Computed properties of TaFeAs (P-62m)

TaFeAs was modelled from NbMnAs (P-62m) by replacing Mn by Fe, then replacing Nb by Ta.

How was it computed?
Structure relaxed by PBEsol in our DFT code. Relaxed separately: the hybrid HSE06 (our DFT code) and the machine-learned potential PET-OMat-S.

Computing times, on virtual CPUs of a shared AMD EPYC server
Method | k-points | One run
PBEsol (our DFT code) | 6×6×8 | 77 s on 1 CPU
r2SCAN (our DFT code) | 6×6×8 | 67 s on 1 CPU
MS1 (VASP) | 6×6×8 | not given
HSE06 (our DFT code) | 6×6×8 | 1.8 min on 12 CPUs
PET-OMat-S | n/a | under 1 s on 1 CPU
PBEsol+DMFT (w2dynamics) | 12×8×8 | not given
One run is the wall time to compute the 9-atom cell from scratch, at fixed geometry with those k-points, plus any analysis of its bands, orbitals and charges, which differs between methods. DMFT's k-points and times are for primitive cells, which can have fewer atoms, and one run covers its bands and all the iterations of its loop.

HSE06 tends to make a metal's bands too wide and its moments too large, so a GGA is often nearer to measurement. Bulk TaFeAs was computed with parallel spins. At its relaxed geometry under PBEsol, the lower of two antiparallel starts ends within 15 meV per magnetic atom, so the true order is left open.

Where are the atoms?
The crystal is hexagonal (P-62m). Its primitive cell in JSON:
{"lattice_angstrom": [[6.1745, 0.0, 0.0], [-3.0872, 5.3472, 0.0], [0.0, 0.0, 3.714]], "species": ["Fe", "Fe", "Fe", "As", "As", "As", "Ta", "Ta", "Ta"], "fractional": [[0.7514, 0.0, 0.5], [0.2486, 0.2486, 0.5], [0.0, 0.7514, 0.5], [0.0, 0.0, 0.0], [0.3333, 0.6667, 0.5], [0.6667, 0.3333, 0.5], [0.4157, 0.0, 0.0], [0.5843, 0.5843, 0.0], [0.0, 0.4157, 0.0]]}

What is known of its stability?
At 0 K, PBEsol finds no imaginary vibration at the zone centre.

What does the calculation predict?
Formation energy (eV/atom): PBEsol gives −0.405, PET-OMat-S gives −0.307
Spin moment per atom (μB): PBEsol gives 0.16, HSE06 gives 0.85
Volume per atom (Å³): PBEsol gives 13.62, PET-OMat-S gives 14.08
Bulk modulus (GPa): PBEsol gives 242, PET-OMat-S gives 202

It has no band gap in PBEsol, and the states at the Fermi level are mainly Fe d and Ta d. It has none in HSE06 either. Dynamical mean-field theory (PBEsol+DMFT in w2dynamics; U = 6.6 eV and J = 0.82 eV on Fe d; a static U of 2 eV on As p) describes the paramagnet at 600 K. Such results depend on U and J, and some true Mott insulators stay metals. The paramagnet is a metal whose quasiparticles are damped, so its mass enhancement is rough. It has a mass enhancement of 1.7 and no large unscreened d moment.